Ga2InAs2Sb (Cm)

This crystal was derived from Ga2AlAs2Sb (Cm; itself made from GaAs by substitution) by replacing Al by In.

Method
PBE: plane-wave DFT (VASP), gave the structure
PET-OMat-S: machine-learned potential, relaxed for itself

Computing times, on virtual CPUs of a shared server
Method | k-points | One run
PBE (VASP) | 9×9×7 | not given
r2SCAN (GPAW) | 9×9×7 | 6.1 min on 8 CPUs
PET-OMat-S | n/a | under 1 s on 1 CPU
One run is the wall time to compute the 6-atom cell from scratch, at fixed geometry with those k-points, plus any analysis of its bands, orbitals and charges, which differs between methods.

Structure
The crystal is monoclinic (Cm). Its primitive cell in JSON:
{"lattice_angstrom": [[7.0934, -2.1386, -0.0248], [7.0934, 2.1386, -0.0248], [-2.5985, 0.0, 5.4806]], "species": ["In", "Ga", "Ga", "As", "As", "Sb"], "fractional": [[0.0084, 0.0084, 0.0197], [0.6609, 0.6609, 0.6712], [0.3315, 0.3315, 0.3094], [0.5009, 0.5009, 0.2748], [0.1724, 0.1724, 0.9098], [0.826, 0.826, 0.565]]}

In has 3 As at 2.67 to 2.68 and 1 Sb at 2.85 Å.

Properties
Formation energy (eV/atom): PBE gives −0.239, PET-OMat-S gives −0.226
Volume per atom (Å³): PBE gives 27.67, PET-OMat-S gives 27.68
Bulk modulus (GPa): PET-OMat-S gives 50

It has no band gap in PBE.

Stability
At 0 K, PET-OMat-S finds no imaginary vibration in a supercell of 48 atoms.